Relaxed structures: TaNbAsP

One point defect at a time was put into TaNbAsP: Nb vacancy (site 1 of 2); Ta vacancy (site 2 of 2). The perfect cell has 32 atoms. Its lattice was held, and the atoms relaxed.

TaNbAsP (Cc), relaxed in BEEF-vdW (VASP):
{"group": "Cc", "cell": {"a": 9.641, "b": 9.64, "c": 6.267, "beta": 112.57}, "sites": [["As", "4a", 0.1031, 0.437, 0.159], ["As", "4a", 0.3521, 0.1882, 0.1624], ["Nb", "4a", 0.0586, 0.1807, 0.9993], ["Nb", "4a", 0.0653, 0.3056, 0.4998], ["P", "4a", 0.1051, 0.0618, 0.6707], ["P", "4a", 0.3544, 0.313, 0.6673], ["Ta", "4a", 0.3066, 0.0658, 0.5033], ["Ta", "4a", 0.3199, 0.4414, 0.9991]]}

TaNbAsP (Cc), relaxed in r2SCAN+rVV10 (our DFT code):
{"group": "Cc", "cell": {"a": 9.571, "b": 9.571, "c": 6.25, "beta": 112.47}, "sites": [["As", "4a", 0.1035, 0.4372, 0.1602], ["As", "4a", 0.3523, 0.1879, 0.1632], ["Nb", "4a", 0.059, 0.1814, 0.9992], ["Nb", "4a", 0.0647, 0.3064, 0.4993], ["P", "4a", 0.1052, 0.0618, 0.6703], ["P", "4a", 0.3542, 0.3131, 0.6672], ["Ta", "4a", 0.3073, 0.0653, 0.5026], ["Ta", "4a", 0.3191, 0.4408, 0.9991]]}

A neutral Nb vacancy (site 1 of 2) in TaNbAsP (Cc), 32-atom cell, relaxed in r2SCAN (our DFT code):
31
Lattice="-2.3993 -4.7952 -5.7936 -2.3993 4.7952 -5.7936 9.5898 0 0.0031" pbc="T T T"
As 0.636 -0.656 -10.715
P -4.185 -0.597 -10.591
Nb -0.617 -1.817 -8.729
Nb 4.143 -1.718 -8.704
Ta -3.079 0.625 -8.67
Ta 1.863 0.558 -8.734
As -0.564 0.604 -7.758
As -3.022 -1.799 -7.729
P 1.756 -1.789 -7.738
P 4.204 0.583 -7.658
P -3.022 3.009 -7.717
As 1.793 2.969 -7.649
Nb -1.823 -3.05 -5.786
Nb 3.016 -2.946 -5.799
Ta 0.644 -0.589 -5.781
Ta 5.326 -0.611 -5.772
Nb -1.783 1.856 -5.788
Ta 0.548 4.175 -5.775
Ta 5.485 4.253 -5.784
As 5.342 1.836 -4.873
As 0.602 -2.998 -4.811
P 5.385 -2.988 -4.812
As -1.8 -0.589 -4.845
P 2.967 -0.592 -4.847
P 0.587 1.769 -4.849
Nb 6.614 -1.866 -2.906
Nb 1.798 -1.708 -2.902
Ta 4.164 0.55 -2.905
Ta -0.507 0.575 -2.904
As 6.619 0.591 -1.97
P 1.835 0.621 -1.914

A neutral Nb vacancy (site 1 of 2) in TaNbAsP (Cc), 32-atom cell, relaxed in PBEsol (our DFT code):
31
Lattice="-2.3884 -4.7711 -5.7247 -2.3884 4.7711 -5.7247 9.5421 0 0.0047" pbc="T T T"
As 0.629 -0.675 -10.602
P -4.17 -0.593 -10.462
Nb -0.61 -1.814 -8.621
Nb 4.115 -1.708 -8.596
Ta 1.849 0.546 -8.626
Ta -3.073 0.627 -8.558
As -0.573 0.604 -7.674
As -3.01 -1.792 -7.645
P 1.747 -1.792 -7.647
P -2.998 2.995 -7.632
P 4.165 0.588 -7.547
As 1.795 2.939 -7.542
Nb -1.816 -3.033 -5.713
Nb 3.002 -2.931 -5.726
Ta 0.639 -0.586 -5.717
Ta 5.303 -0.616 -5.697
Nb -1.775 1.85 -5.716
Ta 0.539 4.159 -5.701
Ta 5.46 4.236 -5.72
As 0.601 -2.979 -4.753
P 5.358 -2.974 -4.753
As -1.793 -0.585 -4.791
P 2.955 -0.575 -4.793
P 0.605 1.765 -4.806
As 5.295 1.827 -4.828
Nb 6.585 -1.858 -2.861
Nb 1.791 -1.697 -2.861
Ta -0.499 0.573 -2.871
Ta 4.14 0.553 -2.862
As 6.588 0.596 -1.956
P 1.824 0.62 -1.887

A neutral Nb vacancy (site 1 of 2) in TaNbAsP (Cc), 32-atom cell, relaxed in BEEF-vdW (VASP):
31
Lattice="-2.4128 -4.82 -5.7882 -2.4128 4.82 -5.7882 9.641 0 0.0043" pbc="T T T"
As 0.638 -0.682 -10.72
P -4.212 -0.599 -10.577
Nb -0.615 -1.837 -8.713
Nb 4.157 -1.719 -8.695
Ta -3.109 0.635 -8.655
Ta 1.875 0.551 -8.729
As -0.575 0.609 -7.76
As -3.041 -1.811 -7.729
P 1.766 -1.807 -7.729
P -3.03 3.025 -7.714
P 4.213 0.593 -7.638
As 1.813 2.971 -7.629
Nb -1.837 -3.07 -5.778
Nb 3.036 -2.956 -5.788
Ta 0.654 -0.588 -5.778
Ta 5.35 -0.622 -5.763
Nb -1.792 1.874 -5.778
Ta 0.539 4.197 -5.764
Ta 5.524 4.284 -5.783
P 0.603 1.781 -4.85
As 5.35 1.848 -4.879
As 0.608 -3.01 -4.807
P 5.414 -3.003 -4.807
As -1.811 -0.591 -4.849
P 2.984 -0.587 -4.839
Nb 6.657 -1.881 -2.899
Nb 1.808 -1.71 -2.893
Ta -0.5 0.575 -2.903
Ta 4.178 0.557 -2.892
As 6.655 0.601 -1.98
P 1.842 0.624 -1.905

A neutral Nb vacancy (site 1 of 2) in TaNbAsP (Cc), 32-atom cell, relaxed in r2SCAN+rVV10 (our DFT code):
31
Lattice="-2.3947 -4.7856 -5.7763 -2.3947 4.7856 -5.7763 9.5709 0 0.0032" pbc="T T T"
As 0.635 -0.661 -10.686
P -4.177 -0.595 -10.558
Nb -0.616 -1.814 -8.703
Nb 4.134 -1.715 -8.677
Ta 1.857 0.556 -8.707
Ta -3.074 0.624 -8.642
As -3.016 -1.796 -7.707
P 1.753 -1.788 -7.715
As -0.565 0.603 -7.736
P -3.014 3.004 -7.695
P 4.191 0.585 -7.63
As 1.793 2.96 -7.622
Nb -1.819 -3.043 -5.768
Nb 3.01 -2.941 -5.781
Ta 0.642 -0.588 -5.765
Ta 5.317 -0.61 -5.754
Nb -1.78 1.852 -5.771
Ta 0.547 4.168 -5.757
Ta 5.473 4.245 -5.768
As 5.325 1.833 -4.861
As 0.602 -2.991 -4.795
P 5.374 -2.982 -4.798
As -1.797 -0.587 -4.831
P 2.961 -0.584 -4.835
P 0.592 1.765 -4.839
Nb 6.601 -1.861 -2.895
Nb 1.796 -1.705 -2.893
Ta 4.157 0.548 -2.895
Ta -0.506 0.575 -2.896
As 6.606 0.591 -1.966
P 1.832 0.62 -1.907

A neutral Nb vacancy (site 1 of 2) in TaNbAsP (Cc), 32-atom cell, relaxed in HSE06 (our DFT code):
31
Lattice="-2.3899 -4.7774 -5.7497 -2.3899 4.7774 -5.7497 9.5555 0 0.0017" pbc="T T T"
As 0.634 -0.672 -10.644
P -4.172 -0.596 -10.509
Nb -0.616 -1.805 -8.661
Ta 1.852 0.554 -8.67
Nb 4.13 -1.71 -8.639
Ta -3.066 0.622 -8.602
As -3.009 -1.795 -7.668
P 1.753 -1.788 -7.683
As -0.563 0.605 -7.703
P -3.005 2.996 -7.66
P 4.185 0.584 -7.595
As 1.787 2.952 -7.582
Nb 3.005 -2.938 -5.755
Nb -1.814 -3.035 -5.734
Ta 0.638 -0.591 -5.74
Ta 5.313 -0.61 -5.724
Nb -1.773 1.849 -5.743
Ta 0.545 4.163 -5.729
Ta 5.464 4.24 -5.741
As 0.605 -2.984 -4.771
P 5.368 -2.977 -4.775
As -1.793 -0.587 -4.806
P 2.953 -0.584 -4.821
P 0.596 1.763 -4.819
As 5.324 1.833 -4.844
Nb 6.584 -1.861 -2.879
Nb 1.795 -1.696 -2.882
Ta 4.152 0.541 -2.887
Ta -0.505 0.578 -2.884
As 6.595 0.592 -1.961
P 1.829 0.626 -1.9

A neutral Ta vacancy (site 2 of 2) in TaNbAsP (Cc), 32-atom cell, relaxed in r2SCAN (our DFT code):
31
Lattice="-2.3993 -4.7952 -5.7936 -2.3993 4.7952 -5.7936 9.5898 0 0.0031" pbc="T T T"
As 0.574 -0.597 -10.681
P -4.212 -0.599 -10.58
Nb -0.596 -1.837 -8.676
Nb 4.158 -1.746 -8.679
Ta -3.053 0.624 -8.67
Ta 1.86 0.591 -8.693
P 1.772 -1.76 -7.761
As 1.819 3.066 -7.811
As -3.008 -1.812 -7.723
As -0.588 0.614 -7.725
P 4.193 0.588 -7.688
P -2.986 2.997 -7.702
Nb -1.818 -3.075 -5.798
Nb 3.055 -2.865 -5.835
Ta 0.694 -0.592 -5.812
Ta 5.324 -0.614 -5.787
Nb 2.953 1.745 -5.829
Nb -1.801 1.861 -5.778
Ta 0.488 4.11 -5.824
Ta 5.455 4.207 -5.796
As 0.619 -3.029 -4.863
As -1.806 -0.615 -4.854
P 5.41 -2.986 -4.817
P 2.97 -0.606 -4.771
P 0.624 1.79 -4.82
As 5.364 1.789 -4.759
Nb 6.639 -1.88 -2.877
Nb 1.77 -1.751 -2.907
Ta -0.526 0.563 -2.893
As 6.603 0.574 -1.981
P 1.802 0.616 -1.945

A neutral Ta vacancy (site 2 of 2) in TaNbAsP (Cc), 32-atom cell, relaxed in PBEsol (our DFT code):
31
Lattice="-2.3884 -4.7711 -5.7247 -2.3884 4.7711 -5.7247 9.5421 0 0.0047" pbc="T T T"
As 0.566 -0.586 -10.556
P -4.197 -0.597 -10.46
Nb -0.594 -1.828 -8.575
Nb 4.142 -1.728 -8.569
Ta -3.04 0.62 -8.563
Ta 1.848 0.588 -8.586
P 1.769 -1.774 -7.677
As 1.81 3.076 -7.737
As -2.993 -1.807 -7.633
As -0.586 0.609 -7.634
P 4.168 0.589 -7.591
P -2.975 2.979 -7.61
Nb 3.04 -2.848 -5.755
Nb 2.931 1.745 -5.757
Ta 0.487 4.094 -5.753
Nb -1.803 -3.063 -5.731
Ta 0.693 -0.591 -5.739
Ta 5.3 -0.613 -5.704
Nb -1.8 1.846 -5.701
Ta 5.419 4.184 -5.726
As 0.618 -3.016 -4.807
P 5.389 -2.979 -4.765
As -1.789 -0.616 -4.805
P 0.612 1.78 -4.769
P 2.963 -0.587 -4.693
As 5.32 1.774 -4.676
Nb 1.754 -1.748 -2.867
Ta -0.523 0.557 -2.856
Nb 6.61 -1.873 -2.845
As 6.544 0.576 -1.972
P 1.817 0.611 -1.938

A neutral Ta vacancy (site 2 of 2) in TaNbAsP (Cc), 32-atom cell, relaxed in BEEF-vdW (VASP):
31
Lattice="-2.4128 -4.82 -5.7882 -2.4128 4.82 -5.7882 9.641 0 0.0043" pbc="T T T"
As 0.573 -0.595 -10.676
P -4.241 -0.603 -10.571
Nb -0.597 -1.852 -8.667
Nb 4.181 -1.742 -8.667
Ta -3.077 0.63 -8.659
Ta 1.875 0.592 -8.681
P 1.786 -1.783 -7.758
As 1.83 3.106 -7.82
As -3.024 -1.826 -7.719
As -0.592 0.618 -7.72
P 4.213 0.593 -7.675
P -3.003 3.01 -7.694
Nb -1.829 -3.101 -5.793
Nb 3.077 -2.869 -5.821
Ta 0.709 -0.591 -5.805
Ta 5.349 -0.623 -5.773
Nb 2.958 1.754 -5.825
Nb -1.816 1.873 -5.766
Ta 0.481 4.128 -5.814
Ta 5.486 4.231 -5.792
As 0.624 -3.045 -4.863
As -1.808 -0.623 -4.859
P 5.443 -3.008 -4.815
P 2.993 -0.597 -4.751
P 0.621 1.799 -4.817
As 5.377 1.793 -4.735
Nb 6.682 -1.899 -2.876
Nb 1.771 -1.758 -2.902
Ta -0.523 0.559 -2.887
As 6.616 0.579 -1.994
P 1.826 0.618 -1.948

A neutral Ta vacancy (site 2 of 2) in TaNbAsP (Cc), 32-atom cell, relaxed in r2SCAN+rVV10 (our DFT code):
31
Lattice="-2.3947 -4.7856 -5.7763 -2.3947 4.7856 -5.7763 9.5709 0 0.0032" pbc="T T T"
P -4.204 -0.598 -10.55
As 0.572 -0.593 -10.649
Nb -0.595 -1.832 -8.651
Nb 4.151 -1.742 -8.652
Ta 1.855 0.59 -8.666
Ta -3.046 0.622 -8.644
As 1.816 3.068 -7.792
As -3.002 -1.809 -7.7
P 1.769 -1.764 -7.74
As -0.587 0.612 -7.701
P 4.184 0.588 -7.664
P -2.981 2.99 -7.678
Nb -1.813 -3.069 -5.782
Nb 3.048 -2.86 -5.816
Ta 0.693 -0.591 -5.794
Ta 5.316 -0.614 -5.767
Nb 2.947 1.745 -5.811
Nb -1.8 1.855 -5.76
Ta 0.488 4.104 -5.806
Ta 5.441 4.197 -5.779
As 0.618 -3.024 -4.849
P 5.401 -2.982 -4.804
As -1.8 -0.614 -4.841
P 2.968 -0.601 -4.751
P 0.621 1.787 -4.807
As 5.349 1.782 -4.738
Nb 6.626 -1.876 -2.87
Nb 1.766 -1.749 -2.897
Ta -0.526 0.562 -2.884
As 6.583 0.573 -1.978
P 1.806 0.616 -1.943

A neutral Ta vacancy (site 2 of 2) in TaNbAsP (Cc), 32-atom cell, relaxed in HSE06 (our DFT code):
31
Lattice="-2.3899 -4.7774 -5.7497 -2.3899 4.7774 -5.7497 9.5555 0 0.0017" pbc="T T T"
As 0.569 -0.592 -10.6
P -4.198 -0.6 -10.501
Nb -0.594 -1.828 -8.612
Nb 4.147 -1.739 -8.609
Ta -3.04 0.62 -8.601
Ta 1.851 0.592 -8.629
As 1.818 3.065 -7.763
As -2.994 -1.808 -7.665
P 1.77 -1.766 -7.713
As -0.587 0.612 -7.665
P 4.173 0.588 -7.627
P -2.97 2.985 -7.643
Nb -1.807 -3.065 -5.758
Nb 3.048 -2.847 -5.787
Ta 0.692 -0.594 -5.769
Nb 2.942 1.747 -5.784
Ta 0.488 4.094 -5.781
Ta 5.43 4.186 -5.753
Ta 5.308 -0.612 -5.736
Nb -1.798 1.852 -5.732
As 0.619 -3.02 -4.828
P 5.4 -2.976 -4.785
As -1.799 -0.618 -4.819
P 0.626 1.785 -4.786
P 2.96 -0.597 -4.724
As 5.342 1.783 -4.713
Nb 6.618 -1.875 -2.853
Nb 1.765 -1.746 -2.886
Ta -0.526 0.561 -2.872
As 6.566 0.572 -1.972
P 1.801 0.615 -1.941
